Orthorhombic HfSi2GeS8 from first principles

HfSi2GeS8 was derived from HfTi2GeO8 (Cmm2; itself made from TiO2 by substitution) by replacing Ti by Si, then replacing O by S.

How was it computed?
We optimised the atoms and lattice with plane-wave r2SCAN in our DFT code, keeping the symmetry. For comparison we relaxed it with PBEsol (our DFT code) and the machine-learned potential MACE-MPA-0.

Computing times, on virtual CPUs of a shared AMD EPYC server
Method | k-points | One run
r2SCAN (our DFT code) | 6×6×4 | 91 s on 1 CPU
r2SCAN (VASP) | 6×6×4 | not given
PBEsol (our DFT code) | 6×6×4 | 60 s on 1 CPU
SCAN (VASP) | 6×6×4 | not given
TASK (VASP) | 6×6×4 | not given
HSE06 (our DFT code) | 6×6×4 | 87 s on 6 CPUs
MACE-MPA-0 | n/a | under 1 s on 1 CPU
One run is the wall time to compute the 12-atom cell from scratch, at fixed geometry with those k-points, plus any analysis of its bands, orbitals and charges, which differs between methods.

A machine-learned potential finds that this structure, once disturbed, distorts and gains at least 211 meV per atom. The formation energy's elemental references include the S8 molecule. The density of states is a broadened average over interpolated bands, and can be 20% or more from the value at the Fermi level itself.

Where are the atoms?
The crystal is orthorhombic (Cmm2). Its primitive cell in extended XYZ format, in Å:
12
Lattice="4.0613 -4.0422 0 4.0613 4.0422 0 0 0 7.0549" pbc="T T T"
S 4.061 1.562 1.707
S 6.518 0 0.109
S 1.605 0 0.109
S 4.061 -1.562 1.707
S 4.061 1.48 5.371
S 6.586 0 3.39
S 1.536 0 3.39
S 4.061 -1.48 5.371
Si 4.061 0 0.057
Si 0 0 1.727
Ge 4.061 0 3.491
Hf 0 0 5.318

What does the calculation predict?
Method | Formation energy (eV/atom) | Volume per atom (Å³) | Density of states within 0.4 eV of E_F (states/eV per atom)
r2SCAN | −0.581 | 19.30 | 0.14
PBEsol | −0.550 | 18.85 | 0.23
MACE-MPA-0 | −0.446 | 19.65 | n/a

It has no band gap in r2SCAN, and the states at the Fermi level are mainly S p.

What is known of its stability?
At 0 K, PBEsol finds it unstable, with imaginary vibration at the zone centre (down to 91i cm⁻¹).